Triclinic NaHgBiBr3Cl3 from first principles

NaHgBiBr3Cl3 was derived from RbHgBiBr6 (P312) by replacing 50% of the Br by Cl in an ordered pattern, then replacing Rb by Na.

We optimised the atoms and lattice with plane-wave r2SCAN in our DFT code. We then ran the hybrid HSE06 (our DFT code) on the result. For comparison we relaxed it with PBEsol (our DFT code).

Computing times, on virtual CPUs of a shared AMD EPYC server
Method | k-points | One run
r2SCAN (our DFT code) | 4×4×3 | 1.9 min on 1 CPU
PBEsol (our DFT code) | 4×4×3 | 56 s on 1 CPU
r2SCAN+D4 (our DFT code) | 4×4×3 | 75 s on 1 CPU
r2SCAN0 (VASP) | 2×2×2 | not given
HSE06 (our DFT code) | 2×2×2 | 48 s on 1 CPU
One run is the wall time to compute the 9-atom cell from scratch, at fixed geometry with those k-points, plus any analysis of its bands, orbitals and charges, which differs between methods.

An atom moved by 1.3 Å as the cell relaxed, so its bonds may not be those that it was built with. The cell's proportions changed by 30% as it relaxed. Spin-orbit coupling is left out of the properties listed below, though the crystal holds Bi and Hg. The formation energy's elemental references include the Br2 molecule.

Property | r2SCAN | HSE06 | PBEsol
Band gap (eV) | 3.24 | 3.94 | 2.78
Formation energy (eV/atom) | −1.152 | n/a | −1.025
Volume per atom (Å³) | 33.13 | n/a | 32.36
Mean static permittivity | 9.7 | n/a | 11.0

In r2SCAN the gap is indirect; the valence edge is mainly Br p and Cl p; the conduction edge is mainly Hg s and Br p. The machine-learned potential MACE-MPA-0 disagrees on the volume per atom, giving 35.51 Å³. LDA in the program VASP has no result, as its relaxation didn't settle in 14 steps.

At 0 K, r2SCAN finds no imaginary vibration at the zone centre.

The crystal is triclinic (P1). Its primitive cell in extended XYZ format, in Å:
9
Lattice="7.3726 -0.1772 -0.2923 -3.8472 6.144 -0.4704 -0.308 -0.7197 6.7705" pbc="T T T"
Br 2.918 -0.08 4.914
Br 4.695 2.963 1.256
Br 0.99 1.321 1.621
Cl -1.171 2.075 4.932
Cl 2.269 3.773 4.296
Cl 0.73 5.265 1.041
Na 5.675 -0.157 6.401
Hg 3.794 1.426 3.066
Bi 0.034 3.507 2.982